Relaxed structures: Cu2GeSeTe2

In Cu2GeSeTe2, a fraction x of the Se atoms was replaced by S. Every composition used one cell of 12 atoms with 2 of these sites, and the atoms and the lattice relaxed.

Cu2GeSeTe2 (Cm), relaxed in r2SCAN+D3(BJ)-ATM:
{"group": "Cm", "cell": {"a": 7.066, "b": 12.366, "c": 4.224, "beta": 126.7}, "sites": [["Cu", "4b", 0.4998, 0.1589, 0.9998], ["Ge", "2a", 0.4867, 0.5, 0.9867], ["Se", "2a", 0.2404, 0.5, 0.2402], ["Te", "4b", 0.2549, 0.171, 0.255]]}

Cu2GeSeTe2 (Cm), relaxed in HSE06:
{"group": "Cm", "cell": {"a": 7.153, "b": 12.489, "c": 4.18, "beta": 125.75}, "sites": [["Cu", "4b", 0.0005, 0.3424, 0.0005], ["Ge", "2a", 0.0039, 0, 0.0038], ["Se", "2a", 0.2534, 0, 0.7536], ["Te", "4b", 0.2526, 0.33, 0.7526]]}

Cu2GeSeTe2 (started in Cm), relaxed in HSE12s+SOC:
{"group": "Imm2", "cell": {"a": 4.173, "b": 12.519, "c": 5.839}, "sites": [["Cu", "4d", 0, 0.157, 0.0001], ["Ge", "2b", 0, 0.5, 0.0033], ["Se", "2a", 0, 0, 0.7498], ["Te", "4d", 0, 0.3306, 0.755]]}

Cu4Ge2SeSTe4 (Cm), relaxed in r2SCAN+D3(BJ)-ATM:
{"group": "Cm", "cell": {"a": 6.992, "b": 12.288, "c": 6.993, "beta": 106.2}, "sites": [["Cu", "4b", 0.4955, 0.1497, 0.0061], ["Cu", "4b", 0.4996, 0.3401, 0.4987], ["Ge", "2a", 0.0049, 0.5, 0.4823], ["Ge", "2a", 0.0181, 0, 0.9943], ["S", "2a", 0.3777, 0, 0.1246], ["Se", "2a", 0.3799, 0.5, 0.6184], ["Te", "4b", 0.3727, 0.3283, 0.1246], ["Te", "4b", 0.3737, 0.1696, 0.629]]}

Cu4Ge2SeSTe4 (Cm), relaxed in HSE12s+SOC:
{"group": "Cm", "cell": {"a": 7.105, "b": 12.448, "c": 7.102, "beta": 108.88}, "sites": [["Cu", "4b", 0.4959, 0.1467, 0.0062], ["Cu", "4b", 0.4997, 0.3421, 0.4984], ["Ge", "2a", 0.0111, 0, 0], ["Ge", "2a", 0.4994, 0, 0.4892], ["S", "2a", 0.3709, 0, 0.1306], ["Se", "2a", 0.3769, 0.5, 0.6222], ["Te", "4b", 0.3778, 0.3295, 0.1188], ["Te", "4b", 0.3792, 0.1685, 0.6239]]}

Cu2GeSTe2 (Cm), relaxed in r2SCAN+D3(BJ)-ATM:
{"group": "Cm", "cell": {"a": 6.925, "b": 12.208, "c": 4.156, "beta": 126.88}, "sites": [["Cu", "4b", 0.4899, 0.1507, 0.99], ["Ge", "2a", 0.0318, 0, 0.0317], ["S", "2a", 0.255, 0, 0.7548], ["Te", "4b", 0.2485, 0.3295, 0.7485]]}

Cu2GeSTe2 (Cm), relaxed in HSE06:
{"group": "Cm", "cell": {"a": 7.01, "b": 12.333, "c": 4.105, "beta": 125.82}, "sites": [["Cu", "4b", 0.4911, 0.1486, 0.9911], ["Ge", "2a", 0.02, 0, 0.0199], ["S", "2a", 0.2484, 0, 0.7487], ["Te", "4b", 0.2564, 0.3297, 0.7563]]}

Cu2GeSTe2 (Cm), relaxed in HSE12s+SOC:
{"group": "Cm", "cell": {"a": 7.033, "b": 12.366, "c": 4.092, "beta": 125.56}, "sites": [["Cu", "4b", 0.4909, 0.1478, 0.9909], ["Ge", "2a", 0.019, 0, 0.0189], ["S", "2a", 0.2444, 0, 0.7448], ["Te", "4b", 0.2592, 0.3303, 0.7591]]}
